Magnetic moments of Ni2Al3Ge (Fd-3m)

The starting structure is that of Ni2Zn3Si (Fd-3m), with Si replaced by Ge, and Zn replaced by Al.

Method
VASP relaxed the atoms and the lattice in PBE, with PBE PAW potentials (Al, Ni_pv, Ge_d), a 520 eV cutoff, Gaussian smearing of 0.1 eV and 4×4×4 k-points along the computed cell's own vectors. The spins are collinear and spin–orbit coupling is left out, so no moment has an orbital part. An atom's moment is the part within a sphere round it, so the atoms' moments needn't add up to the cell's.

Computing times, on virtual CPUs of a shared Intel Xeon server
Method | k-points | Work | Runs | Total CPU time
PBE (VASP) | 4×4×4 | 1 cell of 24 atoms, relaxed | 4 | 1.7 h
A total includes any relaxation, mostly from another method's geometry, and further runs for band edges, spin states, other properties or references, whose cells and meshes can differ.

The PBE formation energy is against the pure elements, each relaxed by the same method, and has no fitted corrections. In a test on known compounds, such values lay typically 0.05 eV per atom from measured enthalpies, and over 0.18 in one case of ten. It doesn't show whether the crystal is stable against other compounds.

Results
Net spin moment of the 24-atom cell: PBE gives 0.00 μB
Formation energy: PBE gives −0.302 eV/atom
Volume: PBE gives 13.91 Å³ per atom

In PBE the state given has no atom with a moment of 0.1 μB or more, and no gap or one of under 0.1 eV. Its spins started with sizes of 1.5 μB on Ni. The crystal was first relaxed from a start with parallel spins, and two other patterns of signs were then tried at that geometry. Both ended with much the same moments as the first. An order that wasn't tried may lie lower. The relaxation kept the symmetry of the atoms and their starting spins. Any distortions of under 0.02 Å were then averaged out.

Structure
The crystal is cubic, Fd-3m (No. 227, origin choice 1), with a = 11.012 Å. These and the sites are of the conventional cell, and the computed one has 24 atoms.

Element | Site | Position | Spin moment in PBE (μB)
Al | 48f | 0, 0, 0.1955 | 0.00
Ni | 32e | 0.0969, 0.0969, 0.4031 | 0.00
Ge | 16d | 0.1250, 0.1250, 0.6250 | 0.00